Monoclinic Ba4Ge2O from first principles

The starting structure is a calculated one from the Alexandria database (agm003445827).

Our DFT code relaxed the cell in r2SCAN, with our DFT code's soft PAW datasets, plane waves to 500 eV, Gaussian smearing of 0.1 eV. A copy was also relaxed with PBEsol (our DFT code), the machine-learned potential SevenNet-0 and the hybrid HSE06 (our DFT code).

Computing times, on virtual CPUs of a shared AMD EPYC server
Method | k-points | One run
r2SCAN (our DFT code) | 4×4×4 | 64 s on 2 CPUs
r2SCAN (VASP) | 4×4×4 | not given
PBEsol (our DFT code) | 4×4×4 | 86 s on 1 CPU
SCAN+rVV10 (VASP) | 4×4×4 | not given
r2SCAN (our DFT code, second run) | 4×4×4 | 92 s on 1 CPU
HSE06 (our DFT code) | 4×4×4 | 67 s on 8 CPUs
SevenNet-0 | n/a | under 1 s on 1 CPU
One run is the wall time to compute the 14-atom cell from scratch, at fixed geometry with those k-points, plus any analysis of its bands, orbitals and charges, which differs between methods.

HSE06 tends to make a metal's bands too wide and its moments too large, so a GGA is often nearer to measurement. The density of states is a broadened average over interpolated bands, and can be 20% or more from the value at the Fermi level itself.

{"space_group": "P21/m (No. 11)", "abc_angstrom": [7.907, 7.436, 8.541], "angles": [90, 103.99, 90], "sites": [["O", "2e", 0.3157, 0.75, 0.259], ["Ge", "2e", 0.9917, 0.25, 0.2327], ["Ge", "2e", 0.6591, 0.25, 0.2545], ["Ba", "2e", 0.059, 0.75, 0.3841], ["Ba", "2e", 0.411, 0.25, 0.535], ["Ba", "4f", 0.2727, 0.0011, 0.0637]]}

Formation energy (eV/atom): r2SCAN gives −1.184, PBEsol gives −1.088, SevenNet-0 gives −1.087, HSE06 gives −1.084
Density of states within 0.4 eV of E_F (states/eV per atom): r2SCAN gives 0.29, PBEsol gives 0.39, HSE06 gives 0.20

At 0 K, PBEsol finds almost no stiffness against one strain.